Relaxed structures from a DFT study of interstitial C in As2Se3 (C2/m)

They can include metastable forms and reference structures, such as a clean host or a free molecule. Learned potentials proposed many of the starting structures, and made any amorphous part.

A periodic cell (As20CSe30, charge +4), relaxed in r2SCAN+rVV10:
51
Lattice="-0.8078 0 9.4708 6.8407 -9.333 0.0162 6.8407 9.333 0.0162" pbc="T T T"
Se 5.055 -5.585 0.28
Se 5.054 -1.874 0.282
Se 11.868 0.052 0.303
Se 5.02 1.813 0.291
Se 4.928 5.602 0.594
As 8.644 -3.734 0.955
As 2.71 -1.933 1.333
As 2.718 1.664 1.344
As 9.564 0.2 1.369
As 9.548 3.802 1.355
C 10.344 -3.734 1.961
Se 7.146 3.74 2.707
Se 7.144 7.466 2.71
Se 7.152 -7.432 2.863
Se 7.129 -3.735 2.859
Se 7.169 -0.037 2.874
Se 3.618 3.919 3.038
Se 10.474 -2.055 3.057
Se 3.488 -3.732 3.171
Se 3.498 0.053 3.178
Se 10.345 1.818 3.2
As 1.246 -0.041 4.103
As 8.092 1.914 4.12
As 8.088 5.602 4.102
As 8.268 -5.66 4.216
As 8.298 -1.803 4.24
As 4.866 -5.608 5.414
As 4.869 -1.858 5.412
As 11.879 -0.038 5.54
As 5.036 1.904 5.525
As 4.991 5.597 5.588
Se 9.553 -0.077 6.207
Se 2.716 1.941 6.202
Se 9.554 -3.735 6.282
Se 2.624 -1.855 6.254
Se 9.463 3.728 6.275
Se 5.831 -3.733 6.734
Se 5.859 -7.45 6.836
Se 5.861 -0.02 6.835
Se 5.847 3.723 7.015
Se 5.841 7.473 7.016
As 3.366 -3.732 8.107
As 10.177 -1.801 8.208
As 3.392 -0.091 8.2
As 10.236 1.955 8.229
As 3.337 3.661 8.195
Se 7.673 -5.681 9.08
Se 7.67 -1.783 9.092
Se 1.024 -0.029 9.199
Se 7.866 1.89 9.227
Se 7.893 5.599 9.208

A periodic cell (As20CSe30), relaxed in r2SCAN+rVV10:
51
Lattice="-0.8078 0 9.4708 6.8407 -9.333 0.0162 6.8407 9.333 0.0162" pbc="T T T"
Se 5.06 5.422 0.119
Se 11.85 -0.042 0.344
Se 4.924 1.779 0.262
Se 4.966 -5.643 0.374
Se 4.958 -1.879 0.355
As 9.521 0.042 1.219
As 9.513 -3.925 1.268
As 2.537 1.887 1.265
As 9.465 3.722 1.334
As 2.654 -1.869 1.402
Se 7.019 3.661 2.679
Se 7.051 7.381 2.745
Se 7.2 -3.691 2.839
Se 7.085 -0.111 2.814
Se 7.089 -7.522 2.913
Se 3.434 -3.798 3.141
Se 10.216 1.866 3.145
Se 3.464 -0.114 3.179
Se 3.493 3.646 3.159
Se 10.425 -1.776 3.345
As 8.036 5.539 4.026
As 7.983 1.837 4.084
As 8.139 -5.657 4.166
As 8.11 -1.872 4.234
As 1.302 -0.07 4.206
As 4.67 6.08 5.068
As 11.573 0.23 5.389
As 4.988 -5.56 5.502
As 4.839 -1.934 5.492
As 4.846 1.761 5.646
Se 9.505 -3.768 6.248
Se 2.494 1.668 6.157
Se 2.563 -2.016 6.272
Se 9.359 0.052 6.335
Se 9.56 3.685 6.286
Se 6.336 4.355 6.484
Se 5.768 7.686 6.551
Se 5.837 -7.427 6.876
Se 5.872 -3.739 6.879
C 5.064 3.199 6.939
Se 5.741 -0.183 6.958
As 3.478 3.606 8.027
As 3.289 -3.79 8.249
As 10.163 -1.927 8.178
As 3.208 -0.102 8.214
As 10.191 1.875 8.181
Se 7.878 -1.967 9.131
Se 7.797 5.532 9.147
Se 0.888 -0.051 9.204
Se 7.816 1.799 9.17
Se 7.559 -5.619 9.425

A periodic cell (As20CSe30, charge +3, atomic moments summing to 0.7 μB), relaxed in r2SCAN+rVV10:
51
Lattice="-0.8078 0 9.4708 6.8407 -9.333 0.0162 6.8407 9.333 0.0162" pbc="T T T"
Se 4.857 -5.557 0.269
Se 4.962 5.607 0.258
Se 4.975 -1.772 0.441
Se 5.009 1.892 0.385
Se 12.087 0.074 0.521
As 9.351 -3.781 1.294
As 9.703 0.258 1.253
As 2.61 -1.729 1.364
As 9.405 3.992 1.397
As 2.654 1.886 1.452
Se 7.013 -3.739 2.605
Se 6.928 3.834 2.627
Se 7.021 -7.444 2.734
Se 7.044 0.113 2.694
Se 6.961 7.549 2.703
Se 3.27 -3.744 3.235
Se 10.205 1.995 3.151
Se 10.349 -1.828 3.27
Se 3.35 0.009 3.262
Se 3.346 3.757 3.278
As 7.905 -5.524 4.035
As 7.95 1.96 4.031
As 8.032 -1.626 4.122
As 1.099 0.043 4.139
As 7.818 5.654 4.052
As 11.269 -0.359 4.966
As 4.756 5.468 5.421
As 4.878 -1.79 5.493
As 4.855 1.898 5.473
As 5.054 -5.438 5.69
Se 9.083 -0.106 6.013
Se 2.596 -1.845 6.307
Se 2.608 1.865 6.323
Se 9.342 -3.765 6.389
Se 5.666 7.459 6.488
Se 9.613 3.624 6.619
Se 5.808 0.059 6.863
Se 5.751 3.729 6.907
Se 6.139 -7.183 6.979
Se 5.856 -3.528 6.971
As 10.964 1.104 7.829
As 10.024 -2.114 8.128
As 3.317 0.113 8.213
As 3.297 -3.445 8.261
As 3.344 3.68 8.262
C 9.949 2.702 8.366
Se 8.197 1.964 8.942
Se 7.832 -1.892 9.211
Se 0.99 0.092 9.22
Se 7.789 5.782 9.166
Se 7.769 -5.574 9.297

A periodic cell (As40CSe60, charge +3, atomic moments summing to 0.7 μB), relaxed in r2SCAN+rVV10:
101
Lattice="-13.6814 0 -0.0324 -6.0329 9.333 -9.487 -6.0329 -9.333 -9.487" pbc="T T T"
Se -13.815 0.036 -18.627
As -16.169 0.003 -17.661
Se -18.624 -0.003 -16.291
Se -11.776 -1.844 -16.228
Se -11.866 1.921 -16.171
Se -22.282 0.131 -15.857
Se -15.395 -1.865 -15.82
Se -15.41 1.844 -15.791
As -17.63 -1.861 -14.903
As -10.83 0.039 -14.853
As -17.652 1.868 -14.917
As -10.776 -3.717 -14.831
As -10.832 3.722 -14.742
As -13.947 -3.741 -13.594
As -20.905 -1.853 -13.641
As -13.953 -0.02 -13.552
As -20.837 1.905 -13.551
As -14.079 3.718 -13.524
Se -9.445 -5.637 -12.698
Se -16.188 -3.736 -12.68
Se -9.444 -1.822 -12.691
Se -16.199 -0.051 -12.628
Se -9.395 1.912 -12.628
Se -16.317 3.714 -12.64
Se -9.385 5.612 -12.615
Se -19.914 -3.737 -12.302
Se -19.872 0.032 -12.265
Se -12.954 -5.604 -12.232
Se -12.945 -1.88 -12.227
Se -13.048 1.869 -12.139
Se -19.841 3.738 -12.137
Se -13.133 5.59 -12.107
As -8.667 -7.47 -10.771
As -15.495 -5.638 -10.829
As -8.693 -3.734 -10.808
As -15.502 -1.837 -10.822
As -8.667 0 -10.758
As -15.49 1.904 -10.784
As -15.51 5.589 -10.798
As -8.654 3.723 -10.726
As -8.653 7.471 -10.732
Se -17.886 -5.718 -10.153
Se -17.892 -1.77 -10.153
Se -11.011 -7.47 -9.809
Se -11.038 -3.738 -9.785
Se -11.004 -0.009 -9.794
Se -17.877 1.915 -9.826
Se -10.998 3.727 -9.793
Se -11 7.472 -9.801
Se -17.901 5.6 -9.738
Se -7.808 -5.571 -9.199
Se -7.807 -1.892 -9.191
Se -14.639 3.763 -9.18
Se -14.633 7.436 -9.187
Se -14.699 -7.506 -9.143
Se -14.703 0.037 -9.138
Se -7.788 1.85 -9.133
Se -7.785 5.614 -9.116
Se -14.959 -3.74 -8.862
As -18.339 -3.745 -8.796
As -17.041 -7.573 -8.243
As -10.17 -5.596 -8.184
As -10.168 -1.862 -8.176
As -17.044 0.107 -8.236
As -10.139 1.877 -8.157
As -17.011 3.767 -8.189
As -10.131 5.606 -8.171
As -17.002 7.431 -8.19
C -16.581 -3.738 -7.74
Se -12.608 -5.612 -6.813
Se -12.609 -1.838 -6.802
Se -12.594 1.894 -6.78
Se -12.588 5.611 -6.783
Se -5.827 -0.034 -6.662
Se -5.743 3.736 -6.727
Se -16.353 -5.354 -6.573
Se -16.342 -2.124 -6.579
Se -16.243 1.738 -6.372
Se -9.414 -3.752 -6.301
Se -9.374 0.005 -6.299
Se -9.357 3.742 -6.337
Se -16.196 5.6 -6.324
Se -6.037 -3.706 -6.218
As -11.651 -3.728 -5.422
As -11.62 0.016 -5.415
As -4.789 1.856 -5.354
As -11.59 3.758 -5.404
As -4.769 -1.829 -5.246
As -14.874 3.713 -4.165
As -8.064 -1.878 -4.056
As -14.807 -0.049 -4.072
As -7.937 1.861 -4.077
As -14.77 -3.743 -4.013
Se -10.294 -1.855 -3.155
Se -3.361 -0.023 -3.153
Se -10.18 1.913 -3.145
Se -13.847 1.831 -2.784
Se -13.815 -1.886 -2.655
Se -7.017 -0.021 -2.679
As -9.46 -0.053 -1.307
Se -11.838 -0.057 -0.345

A periodic cell (As40CSe60, charge +2), relaxed in r2SCAN+rVV10:
101
Lattice="-13.6814 0 -0.0324 -6.0329 9.333 -9.487 -6.0329 -9.333 -9.487" pbc="T T T"
Se -13.85 0.033 -18.665
As -16.191 0.005 -17.661
Se -18.644 -0.007 -16.27
Se -11.79 -1.842 -16.239
Se -11.892 1.924 -16.182
Se -22.295 0.156 -15.891
Se -15.396 -1.851 -15.832
Se -15.422 1.868 -15.79
As -17.634 -1.867 -14.885
As -10.843 0.04 -14.87
As -17.669 1.868 -14.904
As -10.776 -3.717 -14.842
As -10.842 3.72 -14.769
As -13.958 -3.729 -13.654
As -20.933 -1.842 -13.683
As -13.988 -0.006 -13.604
As -20.871 1.916 -13.584
As -14.115 3.729 -13.588
Se -9.481 -5.62 -12.751
Se -16.201 -3.728 -12.732
Se -9.482 -1.826 -12.746
Se -16.233 -0.045 -12.66
Se -9.44 1.894 -12.675
Se -16.345 3.719 -12.664
Se -9.436 5.604 -12.663
Se -12.957 -5.598 -12.298
Se -19.936 -3.725 -12.337
Se -12.961 -1.87 -12.282
Se -19.903 0.038 -12.301
Se -13.07 1.878 -12.202
Se -19.876 3.749 -12.169
Se -13.15 5.6 -12.164
As -15.508 -5.635 -10.88
As -15.514 -1.833 -10.857
As -8.704 -7.47 -10.797
As -8.729 -3.726 -10.834
As -8.71 0.014 -10.798
As -15.507 1.921 -10.825
As -8.697 3.728 -10.761
As -15.507 5.599 -10.823
As -8.698 7.471 -10.766
Se -17.902 -5.688 -10.21
Se -17.908 -1.767 -10.194
Se -17.89 1.929 -9.865
Se -11.032 -7.448 -9.814
Se -11.064 -3.727 -9.794
Se -11.032 -0.004 -9.811
Se -11.027 3.731 -9.802
Se -17.916 5.602 -9.751
Se -11.028 7.481 -9.809
Se -14.726 -7.5 -9.169
Se -7.836 -5.564 -9.221
Se -7.835 -1.885 -9.22
Se -14.722 0.035 -9.165
Se -7.814 1.849 -9.175
Se -14.647 3.759 -9.214
Se -7.822 5.608 -9.15
Se -14.65 7.447 -9.212
Se -14.968 -3.733 -8.895
As -18.338 -3.73 -8.83
As -17.058 -7.571 -8.284
As -17.058 0.122 -8.265
As -10.188 -5.594 -8.187
As -10.183 -1.856 -8.189
As -10.155 1.891 -8.169
As -17.025 3.777 -8.213
As -10.155 5.615 -8.178
As -17.023 7.435 -8.216
C -16.587 -3.73 -7.765
Se -12.632 -5.612 -6.804
Se -12.628 -1.838 -6.799
Se -12.603 1.894 -6.774
Se -12.611 5.609 -6.756
Se -5.847 -0.039 -6.687
Se -5.754 3.735 -6.746
Se -16.366 -5.347 -6.601
Se -16.365 -2.114 -6.599
Se -16.257 1.732 -6.397
Se -16.196 5.615 -6.356
Se -9.424 -3.73 -6.291
Se -6.062 -3.728 -6.258
Se -9.378 0.009 -6.301
Se -9.357 3.742 -6.347
As -11.668 -3.726 -5.424
As -11.628 0.011 -5.415
As -4.805 1.848 -5.37
As -11.592 3.757 -5.393
As -4.803 -1.846 -5.268
As -14.899 3.727 -4.197
As -8.092 -1.864 -4.113
As -14.836 -0.039 -4.103
As -7.95 1.872 -4.14
As -14.805 -3.73 -4.048
Se -10.317 -1.851 -3.184
Se -3.406 -0.018 -3.199
Se -10.192 1.915 -3.191
Se -13.871 1.838 -2.818
Se -13.843 -1.877 -2.687
Se -7.034 -0.012 -2.737
As -9.473 -0.055 -1.345
Se -11.854 -0.054 -0.392

A periodic cell (As40CSe60, charge +4), relaxed in r2SCAN+rVV10:
101
Lattice="-13.6814 0 -0.0324 -6.0329 9.333 -9.487 -6.0329 -9.333 -9.487" pbc="T T T"
Se -13.872 0.02 -18.733
As -16.201 0.055 -17.792
Se -18.721 -0.038 -16.343
Se -11.878 -1.812 -16.216
Se -11.867 1.889 -16.231
Se -15.505 1.876 -15.855
Se -22.311 0.011 -15.819
Se -15.413 -1.936 -15.655
As -17.769 1.857 -15.016
As -17.794 -1.843 -14.908
As -10.881 3.764 -14.865
As -10.875 -3.674 -14.819
As -10.856 0.041 -14.824
As -14.258 -0.445 -14.067
As -14.14 -3.955 -13.624
As -20.928 -1.859 -13.607
As -20.938 1.865 -13.644
As -14.089 3.828 -13.493
Se -9.525 -5.59 -12.697
Se -9.509 -1.859 -12.703
Se -16.281 -0.026 -12.703
Se -9.498 1.868 -12.699
Se -9.51 5.636 -12.743
Se -16.388 -3.798 -12.61
Se -13.118 -2.02 -12.487
Se -16.318 3.624 -12.413
Se -19.936 0.01 -12.262
Se -13.12 -5.709 -12.197
Se -19.965 -3.725 -12.233
Se -12.949 2.009 -12.166
Se -19.992 3.758 -12.248
Se -13.125 5.689 -12.209
As -14.876 1.146 -11.121
As -8.69 -7.442 -10.855
As -8.675 3.731 -10.872
As -8.714 7.495 -10.906
As -15.594 -5.708 -10.774
As -8.751 -3.736 -10.834
As -15.591 -2.168 -10.829
As -8.711 -0.001 -10.812
As -15.656 5.844 -10.78
C -15.972 2.695 -10.667
Se -17.712 1.997 -10.048
Se -11.096 -3.726 -9.853
Se -17.874 -1.888 -9.862
Se -11.061 7.455 -9.904
Se -11.068 -7.51 -9.834
Se -17.943 -5.624 -9.815
Se -11.058 0.008 -9.835
Se -11.089 3.784 -9.803
Se -17.979 5.71 -9.831
Se -14.903 3.698 -9.316
Se -7.841 5.6 -9.27
Se -14.729 -7.504 -9.156
Se -7.873 -5.586 -9.204
Se -14.712 -3.818 -9.161
Se -7.868 -1.861 -9.207
Se -14.484 -0.08 -9.167
Se -7.832 1.889 -9.23
Se -14.745 7.506 -9.142
As -10.186 5.57 -8.385
As -17.101 -7.462 -8.165
As -10.206 -5.59 -8.235
As -17.086 -3.799 -8.182
As -10.206 -1.873 -8.243
As -17.005 -0.001 -8.219
As -10.165 1.867 -8.181
As -17.114 7.572 -8.186
As -17.165 3.893 -8.09
Se -12.725 -5.621 -6.888
Se -5.734 0.025 -6.889
Se -5.817 -3.711 -6.774
Se -12.692 -1.854 -6.823
Se -12.656 1.896 -6.824
Se -12.667 5.654 -6.758
Se -5.851 3.784 -6.725
Se -16.244 -1.827 -6.4
Se -9.439 -0.007 -6.359
Se -16.282 1.932 -6.37
Se -16.301 5.616 -6.385
Se -16.284 -5.577 -6.342
Se -9.492 -3.773 -6.302
Se -9.434 3.716 -6.339
As -11.759 -3.749 -5.492
As -4.801 -1.831 -5.418
As -11.677 0.015 -5.448
As -4.815 1.881 -5.394
As -11.656 3.727 -5.434
As -14.919 -3.705 -4.194
As -14.929 0.043 -4.196
As -8.104 -1.842 -4.14
As -8.089 1.815 -4.125
As -14.917 3.757 -4.148
Se -10.364 -1.871 -3.206
Se -3.482 0.021 -3.222
Se -10.343 1.842 -3.181
Se -13.928 -1.829 -2.834
Se -7.098 -0.025 -2.756
Se -13.938 1.893 -2.779
As -9.574 0.057 -1.322
Se -11.915 0.05 -0.349

A periodic cell (As40CSe60), relaxed in r2SCAN+rVV10:
101
Lattice="-13.6814 0 -0.0324 -6.0329 9.333 -9.487 -6.0329 -9.333 -9.487" pbc="T T T"
Se -13.939 0.002 -18.628
As -16.303 0.01 -17.698
Se -18.736 0.002 -16.255
Se -11.852 -1.864 -16.222
Se -11.852 1.868 -16.223
Se -15.516 -1.894 -15.836
Se -22.307 -0.003 -15.775
Se -15.51 1.89 -15.832
As -17.743 -1.901 -14.892
As -10.874 0.002 -14.859
As -17.739 1.904 -14.894
As -10.853 -3.72 -14.828
As -10.853 3.72 -14.827
As -14.263 -3.803 -13.742
As -14.209 0.003 -13.69
As -14.25 3.797 -13.727
As -20.975 -1.869 -13.598
As -20.974 1.869 -13.604
Se -16.442 -3.754 -12.679
Se -16.422 -0.001 -12.712
Se -16.436 3.751 -12.679
Se -9.502 -5.555 -12.603
Se -9.505 5.556 -12.603
Se -9.479 -1.794 -12.509
Se -9.476 1.799 -12.517
Se -13.229 -1.919 -12.366
Se -13.218 1.917 -12.354
Se -13.159 -5.554 -12.265
Se -19.924 -3.749 -12.295
Se -19.927 3.748 -12.299
Se -13.151 5.549 -12.256
Se -19.93 -0.003 -12.224
As -15.563 -1.891 -10.874
As -15.565 1.887 -10.867
As -8.728 -7.458 -10.757
As -15.565 -5.616 -10.828
As -8.709 -3.744 -10.842
As -8.709 3.743 -10.847
As -15.565 5.607 -10.829
As -8.731 7.465 -10.758
As -8.468 0.005 -10.577
Se -11.735 -0.022 -10.487
Se -11.072 -7.423 -9.814
Se -17.905 -5.605 -9.793
Se -10.985 -3.565 -9.822
Se -17.909 -1.881 -9.803
Se -17.913 1.87 -9.801
Se -10.99 3.557 -9.832
Se -17.906 5.601 -9.796
Se -11.072 7.424 -9.81
C -10.227 0.004 -9.444
Se -14.701 -7.446 -9.177
Se -14.701 -3.704 -9.21
Se -14.722 0.001 -9.203
Se -14.7 3.701 -9.204
Se -14.699 7.445 -9.177
Se -7.858 -5.608 -9.135
Se -7.639 -1.885 -9.108
Se -7.642 1.893 -9.108
Se -7.863 5.611 -9.138
As -9.971 -1.682 -8.268
As -9.981 1.697 -8.284
As -17.03 -7.464 -8.19
As -10.175 -5.518 -8.167
As -17.012 -3.733 -8.194
As -17.035 -0.002 -8.228
As -17.015 3.732 -8.193
As -10.176 5.53 -8.166
As -17.029 7.461 -8.193
Se -12.61 -1.804 -6.855
Se -12.607 1.803 -6.86
Se -12.687 -5.542 -6.787
Se -12.686 5.548 -6.786
Se -5.814 -3.752 -6.697
Se -5.826 0 -6.677
Se -5.816 3.749 -6.694
Se -16.258 -5.619 -6.279
Se -9.408 -3.739 -6.252
Se -16.251 -1.872 -6.295
Se -16.254 1.871 -6.297
Se -9.408 3.736 -6.251
Se -16.26 5.614 -6.284
Se -9.354 -0.002 -6.154
As -11.672 -3.672 -5.437
As -11.669 0 -5.42
As -11.674 3.673 -5.439
As -4.799 -1.866 -5.335
As -4.799 1.863 -5.333
As -14.923 -3.714 -4.15
As -8.094 -1.863 -4.104
As -14.936 0.001 -4.14
As -8.094 1.857 -4.105
As -14.92 3.717 -4.149
Se -3.484 0.001 -3.155
Se -10.324 -1.865 -3.136
Se -10.325 1.864 -3.139
Se -13.915 -1.865 -2.774
Se -13.914 1.868 -2.774
Se -7.082 -0.004 -2.725
As -9.527 -0.002 -1.321
Se -11.867 -0.002 -0.317

A periodic cell (As40CSe60, charge -2), relaxed in r2SCAN+rVV10:
101
Lattice="-13.6814 0 -0.0324 -6.0329 9.333 -9.487 -6.0329 -9.333 -9.487" pbc="T T T"
Se -13.817 0.057 -18.549
As -16.165 0.026 -17.596
Se -11.767 1.786 -16.276
Se -11.852 -1.919 -16.212
Se -18.627 0.002 -16.207
Se -22.305 -0.024 -15.813
Se -15.4 -1.863 -15.74
Se -15.388 1.897 -15.719
As -10.891 0.025 -14.897
As -10.844 -3.735 -14.843
As -17.635 -1.857 -14.785
As -17.643 1.893 -14.843
As -10.314 4.03 -14.614
As -14.096 -3.739 -13.574
As -20.916 -1.847 -13.577
As -14.074 0.017 -13.574
As -20.951 1.855 -13.597
As -14.178 3.72 -13.639
Se -16.34 -3.736 -12.709
Se -16.327 0.019 -12.68
Se -16.408 3.742 -12.696
Se -9.446 -5.603 -12.613
Se -9.447 -1.864 -12.612
Se -9.485 1.873 -12.595
Se -20.107 3.873 -12.43
Se -13.093 -5.616 -12.203
Se -19.898 -3.734 -12.23
Se -13.095 -1.86 -12.195
Se -19.889 0.026 -12.212
Se -13.105 1.902 -12.235
Se -13.256 5.594 -12.217
Se -10.001 5.601 -11.983
As -15.621 5.596 -10.866
As -15.54 -5.67 -10.783
As -8.665 -3.734 -10.804
As -15.539 -1.813 -10.781
As -15.555 1.855 -10.762
As -8.626 -7.486 -10.695
As -8.626 0.014 -10.693
As -8.739 3.737 -10.707
As -8.732 7.463 -10.703
Se -17.922 1.906 -9.863
Se -10.998 -7.458 -9.767
Se -17.905 -5.609 -9.803
Se -11.007 -3.736 -9.791
Se -17.907 -1.867 -9.799
Se -10.996 -0.01 -9.768
Se -17.972 5.597 -9.808
Se -11.064 3.661 -9.64
Se -11.064 7.538 -9.641
Se -14.66 -7.508 -9.229
Se -14.637 -3.735 -9.243
Se -14.666 0.038 -9.229
Se -14.709 3.748 -9.178
Se -14.704 7.439 -9.179
Se -7.768 -5.581 -9.135
Se -7.77 -1.882 -9.134
Se -7.786 1.813 -9.066
Se -7.838 5.602 -9.059
As -10.123 -5.589 -8.168
As -16.971 -3.732 -8.236
As -10.124 -1.874 -8.164
As -17.057 3.763 -8.205
As -17.055 7.433 -8.204
As -17.185 -7.521 -8.149
As -17.192 0.054 -8.142
As -10.129 1.846 -8.11
As -10.157 5.608 -8.061
Se -12.558 -5.604 -6.791
Se -12.559 -1.862 -6.794
Se -5.743 0.077 -6.788
Se -12.6 1.866 -6.719
Se -5.823 3.785 -6.728
Se -12.619 5.599 -6.655
Se -5.595 -3.735 -6.585
Se -15.998 -5.694 -6.52
Se -15.998 -1.776 -6.527
Se -9.332 -3.735 -6.301
Se -16.278 1.889 -6.327
Se -9.371 3.726 -6.254
Se -16.242 5.596 -6.332
Se -9.362 -0.035 -6.231
As -11.575 -3.734 -5.384
As -11.62 -0.024 -5.36
As -4.865 1.84 -5.413
As -11.604 3.726 -5.297
As -4.278 -2.17 -5.13
As -14.989 -3.737 -4.66
C -3.273 -3.736 -4.28
As -8.144 -1.866 -4.153
As -14.916 0.01 -4.112
As -8.045 1.838 -4.091
As -14.882 3.712 -4.092
Se -10.371 -1.879 -3.206
Se -10.294 1.84 -3.189
Se -3.449 -0.003 -3.109
Se -14.076 -2.006 -2.94
Se -7.069 -0.044 -2.751
Se -13.858 1.839 -2.723
As -9.513 -0.003 -1.275
Se -11.887 -0.046 -0.374

A periodic cell (As40CSe60, charge -1, atomic moments summing to 0.6 μB), relaxed in r2SCAN+rVV10:
101
Lattice="-13.6814 0 -0.0324 -6.0329 9.333 -9.487 -6.0329 -9.333 -9.487" pbc="T T T"
Se -13.876 -0.029 -18.608
As -16.162 -0.028 -17.611
Se -11.855 -1.912 -16.322
Se -18.683 0.003 -16.188
Se -11.797 1.906 -16.177
Se -22.274 0.012 -15.811
Se -15.447 1.85 -15.826
Se -15.404 -1.843 -15.736
As -10.942 -3.728 -14.927
As -17.692 1.881 -14.869
As -17.637 -1.849 -14.818
As -10.786 0.04 -14.805
As -10.773 3.759 -14.835
As -14.115 -3.734 -13.62
As -20.962 -1.896 -13.592
As -14.114 -0.014 -13.629
As -13.943 3.735 -13.546
As -20.988 1.814 -13.41
Se -9.664 1.716 -12.772
Se -9.302 5.622 -12.77
Se -16.34 -3.729 -12.664
Se -9.541 -1.934 -12.666
Se -16.203 3.745 -12.703
Se -9.514 -5.598 -12.607
Se -16.333 0.035 -12.65
Se -19.4 4.357 -12.479
Se -13.103 -1.868 -12.263
Se -13.115 -5.603 -12.229
Se -19.939 -3.738 -12.239
Se -13.052 1.835 -12.191
Se -12.997 5.616 -12.191
Se -20.003 -0.141 -12.14
C -20.715 3.148 -12.047
As -8.591 3.604 -10.943
As -8.75 -7.468 -10.77
As -15.546 -5.593 -10.787
As -8.757 -3.76 -10.768
As -15.574 -1.856 -10.804
As -8.811 -0.071 -10.76
As -15.557 1.899 -10.818
As -8.712 7.42 -10.807
As -15.507 5.634 -10.74
Se -17.906 -1.872 -9.854
Se -17.91 1.924 -9.926
Se -11.026 7.398 -9.859
Se -11.057 -7.487 -9.784
Se -17.894 -5.587 -9.793
Se -11.068 -3.735 -9.788
Se -11.139 -0.024 -9.759
Se -17.855 5.687 -9.834
Se -11.341 3.709 -9.611
Se -7.817 5.461 -9.329
Se -14.674 -7.455 -9.163
Se -7.834 -5.603 -9.166
Se -14.676 -3.728 -9.189
Se -7.875 -1.837 -9.153
Se -14.734 0.01 -9.154
Se -7.937 1.839 -9.186
Se -14.731 3.737 -9.084
Se -14.66 7.496 -9.139
As -10.252 5.472 -8.286
As -17.009 -7.448 -8.164
As -10.181 -5.611 -8.188
As -17.024 -3.735 -8.19
As -17.077 0.042 -8.248
As -10.319 1.924 -8.212
As -17.071 3.759 -8.218
As -10.185 -1.848 -8.109
As -17.052 7.482 -8.149
Se -12.609 -5.593 -6.8
Se -5.906 3.725 -6.777
Se -5.77 -3.701 -6.74
Se -12.618 -1.868 -6.72
Se -5.86 0.003 -6.736
Se -12.613 5.643 -6.717
Se -12.684 1.841 -6.625
Se -16.206 -5.569 -6.353
Se -9.342 -3.749 -6.364
Se -16.258 -1.754 -6.401
Se -16.336 1.914 -6.379
Se -9.396 -0.03 -6.26
Se -9.42 3.71 -6.307
Se -16.314 5.585 -6.336
As -11.564 -3.755 -5.424
As -4.795 -1.827 -5.379
As -4.887 1.89 -5.402
As -11.605 -0.011 -5.3
As -11.63 3.744 -5.34
As -14.794 -3.338 -4.294
As -14.931 0.197 -4.155
As -8.032 -1.866 -4.096
As -8.088 1.861 -4.117
As -14.923 3.78 -4.11
Se -3.482 0.05 -3.179
Se -10.319 1.859 -3.179
Se -10.259 -1.893 -3.148
Se -13.867 -1.591 -2.837
Se -7.058 0.008 -2.736
Se -13.906 1.967 -2.74
As -9.526 -0.009 -1.279
Se -11.859 0.019 -0.316

A periodic cell (As40CSe60, charge +1, atomic moments summing to 0.6 μB), relaxed in r2SCAN+rVV10:
101
Lattice="-13.6814 0 -0.0324 -6.0329 9.333 -9.487 -6.0329 -9.333 -9.487" pbc="T T T"
Se -13.823 -0.022 -18.629
As -16.175 0.007 -17.69
Se -18.648 -0.015 -16.298
Se -11.507 -1.761 -16.123
Se -11.917 2.126 -16.002
Se -22.198 -0.183 -15.936
Se -15.404 -1.863 -15.814
Se -15.441 1.863 -15.799
C -10.267 -0.541 -15.366
As -17.654 -1.849 -14.901
As -17.693 1.873 -14.912
As -10.67 -3.836 -14.815
As -10.826 3.975 -14.835
As -11.249 0.545 -14.183
As -20.981 1.81 -13.808
As -14.192 3.73 -13.658
As -14.087 -3.733 -13.59
As -20.933 -1.892 -13.624
As -14.146 0.003 -13.562
Se -9.606 1.872 -12.858
Se -16.336 -3.757 -12.694
Se -16.406 -0.013 -12.701
Se -16.43 3.752 -12.743
Se -9.441 -5.636 -12.63
Se -9.479 -1.899 -12.622
Se -9.479 5.644 -12.635
Se -19.999 3.647 -12.396
Se -19.896 -3.75 -12.256
Se -19.973 0.038 -12.342
Se -13.132 5.599 -12.307
Se -13.091 -5.599 -12.229
Se -13.142 -1.863 -12.19
Se -13.26 1.93 -12.138
As -15.547 5.559 -10.915
As -8.637 -7.468 -10.766
As -15.562 -5.576 -10.82
As -8.697 -3.734 -10.809
As -15.6 -1.848 -10.841
As -15.657 1.868 -10.847
As -8.683 7.502 -10.826
As -8.725 -0.041 -10.748
As -8.703 3.804 -10.683
Se -17.941 -1.85 -9.852
Se -17.89 5.558 -9.906
Se -11.002 -7.47 -9.83
Se -17.89 -5.615 -9.828
Se -11.032 -3.745 -9.831
Se -11.073 -0.002 -9.821
Se -18.002 1.88 -9.791
Se -11.062 3.772 -9.796
Se -11.022 7.484 -9.832
Se -14.704 3.7 -9.261
Se -14.599 7.411 -9.333
Se -14.717 -7.459 -9.17
Se -14.7 -3.691 -9.211
Se -7.845 -1.812 -9.192
Se -14.734 0.037 -9.244
Se -7.804 5.556 -9.179
Se -7.806 -5.598 -9.143
Se -7.869 1.878 -9.123
As -16.894 7.369 -8.383
As -17.012 -7.453 -8.216
As -10.15 -5.608 -8.197
As -17.022 -3.667 -8.222
As -10.227 -1.859 -8.187
As -17.074 0.031 -8.234
As -10.203 1.881 -8.17
As -17.029 3.7 -8.231
As -10.208 5.629 -8.167
Se -12.642 -5.596 -6.808
Se -5.817 -3.604 -6.776
Se -12.636 -1.853 -6.817
Se -5.83 0.039 -6.751
Se -12.665 1.879 -6.769
Se -12.598 5.615 -6.821
Se -5.775 3.747 -6.714
Se -16.244 -5.541 -6.371
Se -16.247 -1.832 -6.367
Se -16.251 1.852 -6.363
Se -9.408 -3.714 -6.326
Se -9.428 0.019 -6.338
Se -9.417 3.728 -6.33
Se -16.137 5.524 -6.343
As -11.659 -3.74 -5.425
As -4.801 -1.792 -5.392
As -11.663 0.011 -5.408
As -4.803 1.866 -5.389
As -11.651 3.734 -5.405
As -14.931 -3.739 -4.181
As -8.064 -1.846 -4.178
As -14.842 -0.009 -4.113
As -8.054 1.885 -4.14
As -14.853 3.716 -4.118
Se -10.298 -1.841 -3.232
Se -10.297 1.869 -3.213
Se -3.4 0.005 -3.139
Se -13.874 -1.898 -2.78
Se -7.051 0.013 -2.795
Se -13.843 1.844 -2.742
As -9.514 -0.004 -1.404
Se -11.826 -0.059 -0.379
